Computed properties of LiMnAu2 (Fm-3m)

LiMnAu2 was built from MgMnAu2 (Fm-3m) by replacing Mg by Li.

Method
Structure relaxed by PBEsol in the program VASP. Also run on that structure: r2SCAN+SOC (VASP). Relaxed separately: the machine-learned potential SevenNet-l3i5 and r2SCAN (VASP).

Computing times, on virtual CPUs of a shared Intel Xeon server
Method | k-points | One run
PBEsol (VASP) | 9×9×9 | not given
r2SCAN (VASP) | 9×9×9 | not given
r2SCAN+SOC (VASP) | 9×9×9 | not given
TM (VASP) | 9×9×9 | not given
SevenNet-l3i5 | n/a | under 1 s on 1 CPU
PBEsol+DMFT (w2dynamics) | 16×16×16 | 5 min on 8 CPUs
One run is the wall time to compute the 4-atom cell from scratch, at fixed geometry with those k-points, plus any analysis of its bands, orbitals and charges, which differs between methods. DMFT's k-points and times are for primitive cells, which can have fewer atoms, and one run covers its bands and all the iterations of its loop.

PBEsol: This metal's shear constants change too much with the k-mesh or smearing to give. The formation energy's elemental references include antiferromagnetic fcc Mn. The density of states is a broadened average over interpolated bands, and can be 20% or more from the value at the Fermi level itself. Bulk LiMnAu2 was computed with parallel spins. At its relaxed geometry under PBEsol, the lower of two antiparallel starts ends within 15 meV per magnetic atom, so the true order is left open.

Structure
Cubic, Fm-3m (No. 225), with a = 6.220 Å
Li 4a (0, 0, 0)
Mn 4b (0, 0, 1/2)
Au 8c (1/4, 1/4, 1/4)

Properties
Property | Method and value
Formation energy (eV/atom) | PBEsol gives −0.225, SevenNet-l3i5 gives −0.357, r2SCAN gives −0.444
Spin moment per atom (μB) | PBEsol gives 1.02, r2SCAN+SOC gives 1.09, r2SCAN gives 1.12
Volume per atom (Å³) | PBEsol gives 15.04, SevenNet-l3i5 gives 16.12, r2SCAN gives 15.79
Bulk modulus (GPa) | PBEsol gives 105, SevenNet-l3i5 gives 115
Density of states at E_F (states/eV per atom) | PBEsol gives 0.46, r2SCAN+SOC gives 0.37, r2SCAN gives 0.38
Highest phonon at Γ (cm⁻¹) | PBEsol gives 376, SevenNet-l3i5 gives 375

It has no band gap in PBEsol, and the states at the Fermi level are mainly Mn d and Au d. In GPAW, PBEsol gives a bulk modulus of 115 GPa. Dynamical mean-field theory (PBEsol+DMFT in w2dynamics; U = 6 eV and J = 0.76 eV on Mn d) describes the paramagnet at 600 K. Such results depend on U and J. The paramagnet is a metal whose carriers scatter strongly off the large moments of Mn, so no mass enhancement is given. It has unscreened d moments of up to 3.8 μB.

Stability
At 0 K, PBEsol finds no imaginary vibration at the zone centre.